Relaxed structures: Ti3Al3Si2C4

One point defect at a time was put into Ti3Al3Si2C4: Ti-on-Al antisite (6-fold site); Al-on-Si antisite; Al-on-Ti antisite (6-fold site). The perfect cell has 48 atoms. Its lattice was held, and the atoms relaxed.

Ti3Al3Si2C4 (P-3m1), relaxed in PBEsol (VASP):
{"group": "P-3m1", "cell": {"a": 3.042, "c": 17.615}, "sites": [["Al", "1a", 0, 0, 0], ["Al", "2d", "1/3", "2/3", 0.6298], ["C", "2d", "1/3", "2/3", 0.0711], ["C", "2d", "1/3", "2/3", 0.4276], ["Si", "2c", 0, 0, 0.249], ["Ti", "1b", 0, 0, 0.5], ["Ti", "2d", "1/3", "2/3", 0.8687]]}

A neutral Ti-on-Al antisite (6-fold site) in Ti3Al3Si2C4 (P-3m1), 48-atom cell, relaxed in r2SCAN (VASP) (doubtful: the cells may differ in a second way, such as a distortion that only some of them made, so their differences needn't come from the stated change):
{"group": "P-3m1", "cell": {"a": 6.121, "c": 17.63}, "sites": [["Al", "2d", "1/3", "2/3", 0.3723], ["Al", "3e", 0, 0.5, 0], ["Al", "6i", 0.1658, 0.3316, 0.6298], ["C", "2d", "1/3", "2/3", 0.5749], ["C", "2d", "1/3", "2/3", 0.9283], ["C", "6i", 0.1658, 0.3316, 0.0715], ["C", "6i", 0.1664, 0.3329, 0.4277], ["Si", "2c", 0, 0, 0.2515], ["Si", "6i", 0.0313, 0.5157, 0.2498], ["Ti", "1a", 0, 0, 0], ["Ti", "1b", 0, 0, 0.5], ["Ti", "2d", "1/3", "2/3", 0.13], ["Ti", "3f", 0, 0.5, 0.5], ["Ti", "6i", 0.1682, 0.3365, 0.8663]]}

A neutral Ti-on-Al antisite (6-fold site) in Ti3Al3Si2C4 (P-3m1), 48-atom cell, relaxed in PBEsol (VASP):
{"group": "P-3m1", "cell": {"a": 6.084, "c": 17.615}, "sites": [["Al", "2d", "1/3", "2/3", 0.3712], ["Al", "3e", 0, 0.5, 0], ["Al", "6i", 0.1664, 0.3329, 0.6301], ["C", "2d", "1/3", "2/3", 0.5731], ["C", "2d", "1/3", "2/3", 0.9289], ["C", "6i", 0.166, 0.332, 0.0715], ["C", "6i", 0.1664, 0.3329, 0.4279], ["Si", "2c", 0, 0, 0.2498], ["Si", "6i", 0.0155, 0.5078, 0.2491], ["Ti", "1a", 0, 0, 0], ["Ti", "1b", 0, 0, 0.5], ["Ti", "2d", "1/3", "2/3", 0.1312], ["Ti", "3f", 0, 0.5, 0.5], ["Ti", "6i", 0.1681, 0.3362, 0.8676]]}

A neutral Al-on-Si antisite in Ti3Al3Si2C4 (P-3m1), 48-atom cell, relaxed in r2SCAN (VASP) (doubtful: the cells may differ in a second way, such as a distortion that only some of them made, so their differences needn't come from the stated change):
{"group": "P3m1", "cell": {"a": 6.121, "c": 17.63}, "sites": [["Al", "1a", 0, 0, 0.002], ["Al", "1a", 0, 0, 0.7474], ["Al", "1b", "1/3", "2/3", 0.3712], ["Al", "1c", "2/3", "1/3", 0.6265], ["Al", "3d", 0.1645, 0.329, 0.6269], ["Al", "3d", 0.3315, 0.1657, 0.3686], ["Al", "3d", 0.5011, 0.0021, 0.002], ["C", "1b", "1/3", "2/3", 0.5746], ["C", "1b", "1/3", "2/3", 0.9298], ["C", "1c", "2/3", "1/3", 0.0734], ["C", "1c", "2/3", "1/3", 0.423], ["C", "3d", 0.1653, 0.3307, 0.0721], ["C", "3d", 0.1665, 0.3329, 0.4261], ["C", "3d", 0.3317, 0.1658, 0.9311], ["C", "3d", 0.3344, 0.1672, 0.5696], ["Si", "1a", 0, 0, 0.2512], ["Si", "3d", 0.0337, 0.5168, 0.2493], ["Si", "3d", 0.5183, 0.0366, 0.7514], ["Ti", "1a", 0, 0, 0.4969], ["Ti", "1b", "1/3", "2/3", 0.129], ["Ti", "1c", "2/3", "1/3", 0.8728], ["Ti", "3d", 0.1671, 0.3342, 0.8705], ["Ti", "3d", 0.3335, 0.1668, 0.1345], ["Ti", "3d", 0.5005, 0.001, 0.4986]]}

A neutral Al-on-Si antisite in Ti3Al3Si2C4 (P-3m1), 48-atom cell, relaxed in PBEsol (VASP):
{"group": "P3m1", "cell": {"a": 6.084, "c": 17.615}, "sites": [["Al", "1a", 0, 0, 0.6286], ["Al", "1b", "1/3", "2/3", 0.0017], ["Al", "1b", "1/3", "2/3", 0.7496], ["Al", "1c", "2/3", "1/3", 0.3695], ["Al", "3d", 0.0012, 0.5006, 0.6273], ["Al", "3d", 0.1666, 0.3332, 0.369], ["Al", "3d", 0.3313, 0.1657, 0.0016], ["C", "1a", 0, 0, 0.0725], ["C", "1a", 0, 0, 0.426], ["C", "1c", "2/3", "1/3", 0.5716], ["C", "1c", "2/3", "1/3", 0.9306], ["C", "3d", 0.0001, 0.5, 0.4263], ["C", "3d", 0.0002, 0.5001, 0.0721], ["C", "3d", 0.1661, 0.3322, 0.9306], ["C", "3d", 0.1662, 0.3324, 0.5699], ["Si", "1b", "1/3", "2/3", 0.2494], ["Si", "3d", 0.3333, 0.1667, 0.7516], ["Si", "3d", 0.3364, 0.1682, 0.2491], ["Ti", "1a", 0, 0, 0.869], ["Ti", "1b", "1/3", "2/3", 0.4974], ["Ti", "1c", "2/3", "1/3", 0.1319], ["Ti", "3d", 0.1668, 0.3335, 0.1326], ["Ti", "3d", 0.3326, 0.1663, 0.4987], ["Ti", "3d", 0.5005, 0.0009, 0.872]]}

A neutral Al-on-Ti antisite (6-fold site) in Ti3Al3Si2C4 (P-3m1), 48-atom cell, relaxed in r2SCAN (VASP) (doubtful: the cells may differ in a second way, such as a distortion that only some of them made, so their differences needn't come from the stated change):
{"group": "P-3m1", "cell": {"a": 6.121, "c": 17.63}, "sites": [["Al", "1a", 0, 0, 0], ["Al", "1b", 0, 0, 0.5], ["Al", "2d", "1/3", "2/3", 0.3704], ["Al", "3e", 0, 0.5, 0], ["Al", "6i", 0.166, 0.332, 0.6279], ["C", "2d", "1/3", "2/3", 0.5702], ["C", "2d", "1/3", "2/3", 0.9291], ["C", "6i", 0.1665, 0.333, 0.4265], ["C", "6i", 0.1685, 0.3371, 0.0713], ["Si", "2c", 0, 0, 0.2469], ["Si", "6i", 0.0418, 0.5209, 0.7494], ["Ti", "2d", "1/3", "2/3", 0.1366], ["Ti", "3f", 0, 0.5, 0.5], ["Ti", "6i", 0.1661, 0.3322, 0.8697]]}

A neutral Al-on-Ti antisite (6-fold site) in Ti3Al3Si2C4 (P-3m1), 48-atom cell, relaxed in PBEsol (VASP):
{"group": "P-3m1", "cell": {"a": 6.084, "c": 17.615}, "sites": [["Al", "1a", 0, 0, 0], ["Al", "1b", 0, 0, 0.5], ["Al", "2d", "1/3", "2/3", 0.3719], ["Al", "3e", 0, 0.5, 0], ["Al", "6i", 0.1657, 0.3314, 0.6291], ["C", "2d", "1/3", "2/3", 0.5713], ["C", "2d", "1/3", "2/3", 0.9289], ["C", "6i", 0.1662, 0.3324, 0.4277], ["C", "6i", 0.1667, 0.3335, 0.0711], ["Si", "2c", 0, 0, 0.2487], ["Si", "6i", 0.0001, 0.5, 0.7506], ["Ti", "2d", "1/3", "2/3", 0.1314], ["Ti", "3f", 0, 0.5, 0.5], ["Ti", "6i", 0.1667, 0.3334, 0.8687]]}
